Relaxed structures: W2S3Te

Sheets with different numbers of (001) layers were taken from layered W2S3Te, stacked as in the bulk. Indices refer to the conventional cell of the ordered crystal (Pmc21). On the hexagonal axes of the simpler crystal in which S and Te aren't told apart, (001) is of the type {0001}. Each sheet stands free in vacuum, and its atoms and in-plane lattice relaxed.

W2S3Te (Pmc21), relaxed in r2SCAN+D3(BJ) (VASP):
{"group": "Pmc2_1", "cell": {"a": 3.257, "b": 5.605, "c": 13.122}, "sites": [["S", "2a", 0, 0.3359, 0.1309], ["S", "2b", 0.5, 0.1642, 0.8614], ["S", "2b", 0.5, 0.1646, 0.6263], ["Te", "2a", 0, 0.3369, 0.3922], ["W", "2a", 0, 0.325, 0.7445], ["W", "2b", 0.5, 0.1639, 0.2446]]}

W2S3Te (Pmc21), relaxed in r2SCAN+rVV10 (VASP):
{"group": "Pmc2_1", "cell": {"a": 3.256, "b": 5.603, "c": 13.219}, "sites": [["S", "2a", 0, 0.3368, 0.1318], ["S", "2b", 0.5, 0.1634, 0.8606], ["S", "2b", 0.5, 0.1639, 0.6271], ["Te", "2a", 0, 0.3377, 0.3912], ["W", "2a", 0, 0.3242, 0.7446], ["W", "2b", 0.5, 0.1647, 0.2447]]}

A sheet of W2S3Te (Pmc21), 1 layer, relaxed in r2SCAN+D3(BJ) (VASP):
6
Lattice="3.2606 0 0 0 5.6093 0 0 0 16.5201" pbc="T T F"
S 1.63 0.93 6.507
S 0 3.722 6.575
W 0 1.824 8.067
W 1.63 4.693 8.064
S 1.63 0.921 9.592
Te 0 3.723 10.005

A sheet of W2S3Te (Pmc21), 1 layer, relaxed in PBE+D3(BJ) (VASP):
6
Lattice="3.2449 0 0 0 5.5769 0 0 0 16.5201" pbc="T T F"
S 1.622 0.925 6.494
S 0 3.701 6.556
W 0 1.815 8.067
W 1.622 4.663 8.061
S 1.622 0.915 9.609
Te 0 3.702 10.025

A sheet of W2S3Te (Pmc21), 1 layer, relaxed in r2SCAN+rVV10 (VASP):
6
Lattice="3.2558 0 0 0 5.6007 0 0 0 16.5201" pbc="T T F"
S 1.628 0.929 6.508
S 0 3.716 6.575
W 0 1.821 8.068
W 1.628 4.685 8.064
S 1.628 0.919 9.594
Te 0 3.718 10.002

A sheet of W2S3Te (Pmc21), 2 layers, relaxed in r2SCAN+D3(BJ) (VASP):
12
Lattice="3.2586 0 0 0 5.6066 0 0 0 22.9228" pbc="T T F"
S 1.629 0.929 6.397
S 0 3.717 6.463
W 0 1.818 7.957
W 1.629 4.69 7.952
S 1.629 0.918 9.489
Te 0 3.719 9.886
S 1.629 4.684 13.023
S 0 1.884 13.086
W 1.629 0.92 14.58
W 0 3.785 14.578
S 1.629 4.687 16.105
Te 0 1.889 16.519

A sheet of W2S3Te (Pmc21), 2 layers, relaxed in PBE+D3(BJ) (VASP):
12
Lattice="3.2419 0 0 0 5.5726 0 0 0 22.9228" pbc="T T F"
S 1.621 0.927 6.469
S 0 3.696 6.529
W 0 1.811 8.043
W 1.621 4.662 8.034
S 1.621 0.914 9.593
Te 0 3.699 9.988
S 1.621 4.655 12.925
S 0 1.868 12.98
W 1.621 0.915 14.491
W 0 3.757 14.492
S 1.621 4.657 16.036
Te 0 1.875 16.454

A sheet of W2S3Te (Pmc21), 2 layers, relaxed in r2SCAN+rVV10 (VASP):
12
Lattice="3.2557 0 0 0 5.6014 0 0 0 22.9228" pbc="T T F"
S 1.628 0.927 6.377
S 0 3.712 6.442
W 0 1.816 7.936
W 1.628 4.685 7.931
S 1.628 0.916 9.468
Te 0 3.715 9.863
S 1.628 4.681 13.044
S 0 1.884 13.107
W 1.628 0.92 14.602
W 0 3.782 14.601
S 1.628 4.684 16.128
Te 0 1.888 16.538
